Tetragonal CoNi3Cu2 from first principles

The starting structure is that of Ni (Fm-3m), with 1/3 of the Ni replaced by Cu and 1/6 of the Ni replaced by Co in one ordered arrangement.

Structure relaxed by r2SCAN in our DFT code. Also run on that structure: the hybrid HSE06 (our DFT code). Relaxed separately: PBEsol (our DFT code).

Computing times, on virtual CPUs of a shared AMD EPYC server
Method | k-points | One run
r2SCAN (our DFT code) | 14×14×3 | 67 s on 2 CPUs
r2SCAN (VASP) | 14×14×3 | not given
PBEsol (our DFT code) | 14×14×3 | 79 s on 1 CPU
r2SCAN+rVV10 (our DFT code) | 14×14×3 | 1.8 min on 1 CPU
HSE06 (our DFT code) | 13×13×3 | 2 min on 8 CPUs
PBEsol+DMFT (w2dynamics) | 14×14×4 | not given
One run is the wall time to compute the 6-atom cell from scratch, at fixed geometry with those k-points, plus any analysis of its bands, orbitals and charges, which differs between methods. DMFT's k-points and times are for primitive cells, which can have fewer atoms, and one run covers its bands and all the iterations of its loop.

r2SCAN tends to overstate a metal's moments. HSE06 tends to make a metal's bands too wide and its moments too large, so a GGA is often nearer to measurement. The density of states is a broadened average over interpolated bands, and can be 20% or more from the value at the Fermi level itself. Bulk CoNi3Cu2 was computed with parallel spins. At its relaxed geometry under PBEsol, one antiparallel start ends within 15 meV per magnetic atom, so the true order is left open. That test may not hold for r2SCAN, which finds much larger moments.

{"space_group": "P4mm (No. 99)", "abc_angstrom": [2.473, 2.473, 10.655], "angles": [90, 90, 90], "sites": [["Co", "1a", 0, 0, 0.3386], ["Ni", "1a", 0, 0, 0.9946], ["Ni", "1b", 0.5, 0.5, 0.498], ["Ni", "1b", 0.5, 0.5, 0.8367], ["Cu", "1b", 0.5, 0.5, 0.1642], ["Cu", "1a", 0, 0, 0.668]]}

Property | Method and value
Formation energy (eV/atom) | r2SCAN gives 0.058, PBEsol gives 0.048
Spin moment per atom (μB) | r2SCAN gives 0.63, HSE06 gives 0.70, PBEsol gives 0.49
Volume per atom (Å³) | r2SCAN gives 10.86, PBEsol gives 10.68
Bulk modulus (GPa) | PBEsol gives 208
Density of states at E_F (states/eV per atom) | r2SCAN gives 0.94, HSE06 gives 0.32, PBEsol gives 1.16
Shear modulus (GPa) | PBEsol gives 90

It has no band gap in r2SCAN, and the states at the Fermi level are mainly Ni d and Co d. It has none in HSE06 either. Dynamical mean-field theory (PBEsol+DMFT in w2dynamics; U = 7.3 eV and J = 0.88 eV on Co d; U = 8.5 eV and J = 0.93 eV on Ni d) describes the paramagnet at 600 K. Such results depend on U and J. The paramagnet is a metal whose quasiparticles are damped, so its mass enhancement is rough. It has a mass enhancement of 2.7 and unscreened d moments of up to 1.2 μB.

At 0 K, PBEsol finds no imaginary vibration at the zone centre. In r2SCAN it is unstable against its elements.